Crystal record: Ta3WAs4 (Cm)

Ta3WAs4 was modelled from MoAs (Pnma) by replacing Mo by W, then replacing 75% of the W by Ta in an ordered pattern, then rearranging the Ta and W atoms into a pattern of space group Cm.

VASP relaxed the cell in r2SCAN, with PBE PAW potentials (As, Ta_pv, W_sv), a 450 eV cutoff, Gaussian smearing of 0.1 eV. A copy was also relaxed with PBEsol (GPAW) and the machine-learned potential MACE-MPA-0.

Computing times, on virtual CPUs of a shared Intel Xeon server
Method | k-points | One run
r2SCAN (VASP) | 5×5×5 | not given
r2SCAN (GPAW) | 5×5×5 | 14 min on 8 CPUs
PBEsol (GPAW) | 5×5×5 | 4.8 min on 8 CPUs
TM (VASP) | 5×5×5 | not given
MACE-MPA-0 | n/a | under 1 s on 1 CPU
One run is the wall time to compute the 16-atom cell from scratch, at fixed geometry with those k-points, plus any analysis of its bands, orbitals and charges, which differs between methods.

The density of states is a broadened average over interpolated bands, and can be 20% or more from the value at the Fermi level itself. The k-mesh alone can make changes of about 3% in the density of states, so its trend here is hardly resolved.

Method | Formation energy (eV/atom) | Volume per atom (Å³) | Bulk modulus (GPa) | Density of states within 0.4 eV of E_F (states/eV per atom)
r2SCAN | −0.438 | 17.47 | n/a | 0.38
PBEsol | −0.416 | 17.05 | n/a | 0.42
MACE-MPA-0 | −0.346 | 17.15 | 180 | n/a

It has no band gap in r2SCAN, and the states at the Fermi level are mainly Ta d and W d.

At 0 K, MACE-MPA-0 finds no imaginary vibration in a supercell of 32 atoms.

The crystal is monoclinic (Cm). Its primitive cell in extended XYZ format, in Å:
16
Lattice="0 -7.0317 0.0044 6.2067 -3.5158 -0.0046 -0.0073 3.5199 6.4029" pbc="T T T"
As 4.301 -6.171 0.503
As 4.301 -2.596 0.501
As 1.891 -4.38 5.934
As 1.891 -0.864 5.926
As 4.971 -4.381 3.67
As 5.016 -0.865 3.626
As 1.187 -6.145 2.704
As 1.187 -2.618 2.702
Ta 3.143 -6.161 4.351
Ta 3.143 -2.601 4.349
Ta 3.022 -4.382 2.015
Ta 6.116 -4.383 1.158
Ta 0.031 0.869 5.239
Ta 0.031 -2.598 5.241
W 3.006 -0.866 2.041
W 6.149 -7.899 1.138